Relaxed structures: GaAlAs2

One point defect at a time was put into strained GaAlAs2: Al vacancy; Al-on-As antisite (next to 3 Al and 1 Ga); Al interstitial. The perfect cell has 36 atoms. Its lattice was held, and the atoms relaxed.

GaAlAs2 (P3m1), under -0.8% of biaxial strain in the (0001) plane, relaxed in PBE+D3(BJ) (CP2K):
{"group": "P3m1", "cell": {"a": 3.979, "c": 6.638}, "sites": [["Al", "1c", "2/3", "1/3", 0.0002], ["As", "1b", "1/3", "2/3", 0.8746], ["As", "1c", "2/3", "1/3", 0.372], ["Ga", "1b", "1/3", "2/3", 0.5011]]}

A neutral Al vacancy in GaAlAs2 (P3m1), under -0.8% of biaxial strain in the (0001) plane, 36-atom cell, spin-polarized, relaxed in PBEsol (GPAW):
{"group": "R3m", "cell": {"a": 11.936, "c": 19.877}, "sites": [["Al", "3a", 0, 0, 0.1104], ["Al", "3a", 0, 0, 0.7783], ["Al", "18c", 0.0016, 0.3283, 0.4452], ["As", "3a", 0, 0, 0.3371], ["As", "3a", 0, 0, 0.6539], ["As", "3a", 0, 0, 0.9865], ["As", "9b", 0.0989, 0.1978, 0.4824], ["As", "9b", 0.1104, 0.5552, 0.4865], ["As", "9b", 0.1108, 0.2217, 0.1535], ["As", "18c", 0.0018, 0.3337, 0.32], ["Ga", "9b", 0.1059, 0.2118, 0.2788], ["Ga", "9b", 0.1099, 0.555, 0.6108], ["Ga", "9b", 0.1105, 0.2211, 0.606]]}

A neutral Al-on-As antisite (next to 3 Al and 1 Ga) in GaAlAs2 (P3m1), under -0.8% of biaxial strain in the (0001) plane, 36-atom cell, spin-polarized, relaxed in PBEsol (GPAW):
{"group": "R3m", "cell": {"a": 11.936, "c": 19.877}, "sites": [["Al", "3a", 0, 0, 0.6019], ["Al", "9b", 0.22, 0.4401, 0.2164], ["Al", "9b", 0.2215, 0.4431, 0.5579], ["Al", "9b", 0.2219, 0.4437, 0.8891], ["As", "3a", 0, 0, 0.2633], ["As", "3a", 0, 0, 0.932], ["As", "9b", 0.221, 0.4419, 0.0942], ["As", "9b", 0.2218, 0.1109, 0.7684], ["As", "9b", 0.2219, 0.4439, 0.765], ["As", "18c", 0.0024, 0.3347, 0.2648], ["Ga", "3a", 0, 0, 0.0557], ["Ga", "3a", 0, 0, 0.3874], ["Ga", "3a", 0, 0, 0.723], ["Ga", "18c", 0.004, 0.3366, 0.3885]]}

A neutral Al interstitial in GaAlAs2 (P3m1), under -0.8% of biaxial strain in the (0001) plane, 36-atom cell, relaxed in PBEsol (GPAW):
37
Lattice="-5.9681 -3.4457 -6.6258 0 -6.8914 6.6258 -5.9681 3.4457 6.6258" pbc="T T T"
As -5.943 -5.665 -4.181
As -7.958 -2.2 -4.228
As -3.965 -2.232 -4.16
As -5.897 -8.016 -0.875
As -7.958 -4.437 -0.88
As -9.95 -1.081 -0.867
As -5.965 -1.081 -0.867
As -3.969 -4.52 -0.838
As -1.989 -1.096 -0.841
Al -5.965 -5.67 -0.063
Al -7.958 -2.152 0.026
Al -3.988 -2.224 -0.015
As -9.851 -5.738 2.38
As -6.064 -5.738 2.38
As -1.989 -5.69 2.449
As -4.004 -2.22 2.445
As -7.958 -2.214 2.466
As -5.982 1.214 2.466
Ga -4.113 -4.598 3.197
Al -1.989 -1.015 3.232
Ga -5.967 -7.999 3.297
Ga -7.958 -4.507 3.302
Ga -9.934 -1.072 3.327
Ga -5.982 -1.072 3.327
Ga -1.989 -3.426 4.414
As -4.05 -4.57 5.751
As -7.958 -4.516 5.761
As -5.978 -1.075 5.787
Al -1.989 -5.69 6.578
Al -7.958 -2.232 6.615
Al -3.982 -2.224 6.563
Al -5.959 1.222 6.61
Al -9.877 -5.712 6.651
Al -6.038 -5.712 6.651
Ga -5.834 -1.152 9.823
Ga -3.98 -4.553 9.923
Ga -7.958 -4.532 9.955

A neutral Al interstitial in GaAlAs2 (P3m1), under -0.8% of biaxial strain in the (0001) plane, 36-atom cell, relaxed in PBE+D3(BJ) (CP2K):
37
Lattice="-5.9681 -3.4457 -6.6381 0 -6.8914 6.6381 -5.9681 3.4457 6.6381" pbc="T T T"
As -5.943 -5.652 -4.201
As -7.958 -2.221 -4.241
As -3.958 -2.226 -4.176
As -5.894 -8.021 -0.864
As -7.958 -4.437 -0.871
As -9.947 -1.092 -0.886
As -5.968 -1.092 -0.886
As -3.974 -4.526 -0.836
As -1.989 -1.102 -0.844
Al -5.968 -5.674 -0.054
Al -7.958 -2.152 0.033
Al -3.993 -2.226 -0.021
As -9.853 -5.724 2.388
As -6.062 -5.724 2.388
As -1.989 -5.682 2.442
As -4.004 -2.207 2.437
As -7.958 -2.207 2.476
As -5.989 1.219 2.462
Ga -4.107 -4.579 3.206
Ga -5.969 -7.997 3.274
Ga -7.958 -4.5 3.329
Ga -9.941 -1.061 3.338
Ga -5.974 -1.061 3.338
Al -1.989 -1.031 3.255
Ga -1.989 -3.439 4.436
As -4.053 -4.576 5.774
As -7.958 -4.523 5.787
As -5.973 -1.08 5.802
Al -1.989 -5.7 6.592
Al -7.958 -2.234 6.623
Al -3.979 -2.229 6.584
Al -5.954 1.22 6.617
Al -9.876 -5.73 6.661
Al -6.039 -5.73 6.661
Ga -5.84 -1.134 9.844
Ga -3.978 -4.551 9.912
Ga -7.958 -4.512 9.976
